Relaxed structures: ZrTiC2

In ZrTiC2, every Ti atom was replaced by Nb or Hf. Each began in the structure of ZrTiC2, and the atoms and the lattice relaxed within its symmetry.

ZrTiC2 (Pmmn), relaxed in r2SCAN (VASP):
{"group": "Pmmn", "origin": 2, "cell": {"a": 3.203, "b": 4.558, "c": 6.4}, "sites": [["C", "2b", 0.25, 0.75, 0.1123], ["C", "2b", 0.25, 0.75, 0.6365], ["Ti", "2a", 0.25, 0.25, 0.1214], ["Zr", "2a", 0.25, 0.25, 0.6311]]}

ZrNbC2 (Pmmn), relaxed in r2SCAN (VASP):
{"group": "Pmmn", "origin": 2, "cell": {"a": 3.238, "b": 4.6, "c": 6.496}, "sites": [["C", "2b", 0.25, 0.75, 0.1175], ["C", "2b", 0.25, 0.75, 0.6342], ["Nb", "2a", 0.25, 0.25, 0.1229], ["Zr", "2a", 0.25, 0.25, 0.6277]]}

ZrNbC2 (Pmmn), relaxed in PBEsol (GPAW):
{"group": "Pmmn", "origin": 2, "cell": {"a": 3.208, "b": 4.555, "c": 6.439}, "sites": [["C", "2b", 0.25, 0.75, 0.1176], ["C", "2b", 0.25, 0.75, 0.634], ["Nb", "2a", 0.25, 0.25, 0.1231], ["Zr", "2a", 0.25, 0.25, 0.6276]]}

ZrHfC2 (Pmmn), relaxed in r2SCAN (VASP):
{"group": "Pmmn", "origin": 2, "cell": {"a": 3.304, "b": 4.673, "c": 6.61}, "sites": [["C", "2b", 0.25, 0.75, 0.1218], ["C", "2b", 0.25, 0.75, 0.6283], ["Hf", "2a", 0.25, 0.25, 0.1242], ["Zr", "2a", 0.25, 0.25, 0.6259]]}

ZrHfC2 (Pmmn), held on the lattice of ZrTiC2, relaxed in r2SCAN (VASP):
{"group": "Pmmn", "origin": 2, "cell": {"a": 3.203, "b": 4.558, "c": 6.4}, "sites": [["C", "2b", 0.25, 0.75, 0.1221], ["C", "2b", 0.25, 0.75, 0.628], ["Hf", "2a", 0.25, 0.25, 0.1243], ["Zr", "2a", 0.25, 0.25, 0.6258]]}

ZrHfC2 (Pmmn), held on the lattice of ZrTiC2, relaxed in PBEsol (GPAW):
{"group": "Pmmn", "origin": 2, "cell": {"a": 3.174, "b": 4.511, "c": 6.339}, "sites": [["C", "2b", 0.25, 0.75, 0.1235], ["C", "2b", 0.25, 0.75, 0.6265], ["Hf", "2a", 0.25, 0.25, 0.1246], ["Zr", "2a", 0.25, 0.25, 0.6255]]}
